Relaxed structures: InNbO4

In InNbO4, a fraction x of the In atoms was replaced by Al. Every composition used one cell of 12 atoms with 2 of these sites, and the atoms and the lattice relaxed.

InNbO4 (P2/c), relaxed in HISS (our DFT code):
{"group": "P2/c", "cell": {"a": 4.82, "b": 5.752, "c": 5.122, "beta": 91.14}, "sites": [["In", "2e", 0, 0.1803, 0.75], ["Nb", "2f", 0.5, 0.3232, 0.25], ["O", "4g", 0.2399, 0.1212, 0.0993], ["O", "4g", 0.2864, 0.3958, 0.5626]]}

AlInNb2O8 (P2), relaxed in PBEsol (our DFT code):
{"group": "P2", "cell": {"a": 4.666, "b": 5.651, "c": 5.022, "beta": 90.0}, "sites": [["Al", "1b", 0, 0.1678, 0.5], ["In", "1a", 0, 0.8329, 0], ["Nb", "1c", 0.5, 0.3145, 0], ["Nb", "1d", 0.5, 0.6731, 0.5], ["O", "2e", 0.2273, 0.1296, 0.8143], ["O", "2e", 0.2351, 0.8952, 0.3588], ["O", "2e", 0.2627, 0.3793, 0.3256], ["O", "2e", 0.2916, 0.6017, 0.8238]]}

AlInNb2O8 (P2), relaxed in r2SCAN (our DFT code):
{"group": "P2", "cell": {"a": 4.672, "b": 5.657, "c": 5.027, "beta": 90.05}, "sites": [["Al", "1a", 0, 0.8314, 0], ["In", "1b", 0, 0.1678, 0.5], ["Nb", "1c", 0.5, 0.3245, 0], ["Nb", "1d", 0.5, 0.6868, 0.5], ["O", "2e", 0.2273, 0.8712, 0.6859], ["O", "2e", 0.2346, 0.1044, 0.1424], ["O", "2e", 0.2613, 0.6214, 0.1747], ["O", "2e", 0.2921, 0.3977, 0.6767]]}

AlInNb2O8 (P2), relaxed in r2SCAN+D3(BJ)-ATM (our DFT code):
{"group": "P2", "cell": {"a": 4.664, "b": 5.645, "c": 5.019, "beta": 90.09}, "sites": [["Al", "1a", 0, 0.8315, 0], ["In", "1b", 0, 0.168, 0.5], ["Nb", "1c", 0.5, 0.3244, 0], ["Nb", "1d", 0.5, 0.6873, 0.5], ["O", "2e", 0.2273, 0.8716, 0.6862], ["O", "2e", 0.2348, 0.1038, 0.1427], ["O", "2e", 0.2609, 0.621, 0.1746], ["O", "2e", 0.2918, 0.3981, 0.6766]]}

AlInNb2O8 (P2), relaxed in OFR2 (VASP):
{"group": "P2", "cell": {"a": 4.665, "b": 5.654, "c": 5.022, "beta": 90.07}, "sites": [["Al", "1a", 0, 0.8315, 0], ["In", "1b", 0, 0.168, 0.5], ["Nb", "1c", 0.5, 0.3256, 0], ["Nb", "1d", 0.5, 0.6867, 0.5], ["O", "2e", 0.2274, 0.8711, 0.6862], ["O", "2e", 0.235, 0.1037, 0.1414], ["O", "2e", 0.2615, 0.6204, 0.1746], ["O", "2e", 0.2916, 0.3989, 0.6765]]}

AlInNb2O8 (P2), relaxed in HISS (our DFT code):
{"group": "P2", "cell": {"a": 4.643, "b": 5.611, "c": 4.996, "beta": 90.12}, "sites": [["Al", "1b", 0, 0.1687, 0.5], ["In", "1a", 0, 0.8316, 0], ["Nb", "1c", 0.5, 0.3142, 0], ["Nb", "1d", 0.5, 0.6753, 0.5], ["O", "2e", 0.2279, 0.1292, 0.8163], ["O", "2e", 0.2346, 0.8937, 0.3575], ["O", "2e", 0.2631, 0.3789, 0.3249], ["O", "2e", 0.2933, 0.6033, 0.823]]}

AlNbO4 (P2/c), relaxed in OFR2 (VASP):
{"group": "P2/c", "cell": {"a": 4.538, "b": 5.445, "c": 4.865, "beta": 91.92}, "sites": [["Al", "2e", 0, 0.157, 0.75], ["Nb", "2f", 0.5, 0.3113, 0.25], ["O", "4g", 0.2231, 0.11, 0.4299], ["O", "4g", 0.2663, 0.3827, 0.9135]]}

AlNbO4 (P2/c), relaxed in HISS (our DFT code):
{"group": "P2/c", "cell": {"a": 4.511, "b": 5.416, "c": 4.84, "beta": 91.66}, "sites": [["Al", "2e", 0, 0.1576, 0.75], ["Nb", "2f", 0.5, 0.3117, 0.25], ["O", "4g", 0.2233, 0.1108, 0.4282], ["O", "4g", 0.2681, 0.3818, 0.9146]]}
